Relaxed structures: HfZrO4

Biaxial strain was applied to HfZrO4 in the (010) plane. Positive strain is tensile. Indices refer to the conventional cell of the ordered crystal (C2/m). On the cubic axes of the simpler crystal in which Zr and Hf aren't told apart, (010) is of the type {110}. The atoms and the rest of the lattice relaxed, so that the only stress is the imposed one.

HfZrO4 (C2/m), relaxed in PBE (GPAW):
{"group": "C2/m", "cell": {"a": 11.958, "b": 3.605, "c": 6.245, "beta": 100.03}, "sites": [["Hf", "4i", 0.1251, 0, 0.3751], ["O", "4i", 0.0625, 0.5, 0.188], ["O", "4i", 0.0625, 0, 0.687], ["O", "4i", 0.1874, 0, 0.0632], ["O", "4i", 0.1876, 0.5, 0.5618], ["Zr", "4i", 0.1249, 0.5, 0.8749]]}

HfZrO4 (C2/m), -1% biaxial strain in the (010) plane, relaxed in PBE (GPAW):
{"group": "C2/m", "cell": {"a": 11.838, "b": 3.639, "c": 6.183, "beta": 100.03}, "sites": [["Hf", "4i", 0.125, 0, 0.3751], ["O", "4i", 0.0628, 0.5, 0.1889], ["O", "4i", 0.0629, 0, 0.6882], ["O", "4i", 0.1871, 0, 0.0622], ["O", "4i", 0.1872, 0.5, 0.5606], ["Zr", "4i", 0.125, 0.5, 0.875]]}

HfZrO4 (C2/m), -0.5% biaxial strain in the (010) plane, relaxed in PBE (GPAW):
{"group": "C2/m", "cell": {"a": 11.898, "b": 3.622, "c": 6.214, "beta": 100.03}, "sites": [["Hf", "4i", 0.125, 0, 0.3751], ["O", "4i", 0.0626, 0.5, 0.1885], ["O", "4i", 0.0627, 0, 0.6876], ["O", "4i", 0.1872, 0, 0.0627], ["O", "4i", 0.1874, 0.5, 0.5612], ["Zr", "4i", 0.1249, 0.5, 0.8749]]}

HfZrO4 (C2/m), +0.5% biaxial strain in the (010) plane, relaxed in PBE (GPAW):
{"group": "C2/m", "cell": {"a": 12.017, "b": 3.589, "c": 6.276, "beta": 100.03}, "sites": [["Hf", "4i", 0.1251, 0, 0.3752], ["O", "4i", 0.0623, 0.5, 0.1876], ["O", "4i", 0.0624, 0, 0.6864], ["O", "4i", 0.1875, 0, 0.0636], ["O", "4i", 0.1879, 0.5, 0.5623], ["Zr", "4i", 0.1249, 0.5, 0.8749]]}

HfZrO4 (C2/m), +1% biaxial strain in the (010) plane, relaxed in PBE (GPAW):
{"group": "C2/m", "cell": {"a": 12.077, "b": 3.573, "c": 6.308, "beta": 100.03}, "sites": [["Hf", "4i", 0.1251, 0, 0.3752], ["O", "4i", 0.0621, 0.5, 0.1872], ["O", "4i", 0.0622, 0, 0.6858], ["O", "4i", 0.1876, 0, 0.064], ["O", "4i", 0.1881, 0.5, 0.5629], ["Zr", "4i", 0.1249, 0.5, 0.8749]]}

HfZrO4 (C2/m), +1% biaxial strain in the (010) plane, other dimensions held, relaxed in PBE (GPAW):
{"group": "C2/m", "cell": {"a": 12.077, "b": 3.605, "c": 6.308, "beta": 100.03}, "sites": [["Hf", "4i", 0.1251, 0, 0.3752], ["O", "4i", 0.0623, 0.5, 0.1877], ["O", "4i", 0.0624, 0, 0.6864], ["O", "4i", 0.1875, 0, 0.0637], ["O", "4i", 0.1879, 0.5, 0.5622], ["Zr", "4i", 0.1249, 0.5, 0.8749]]}
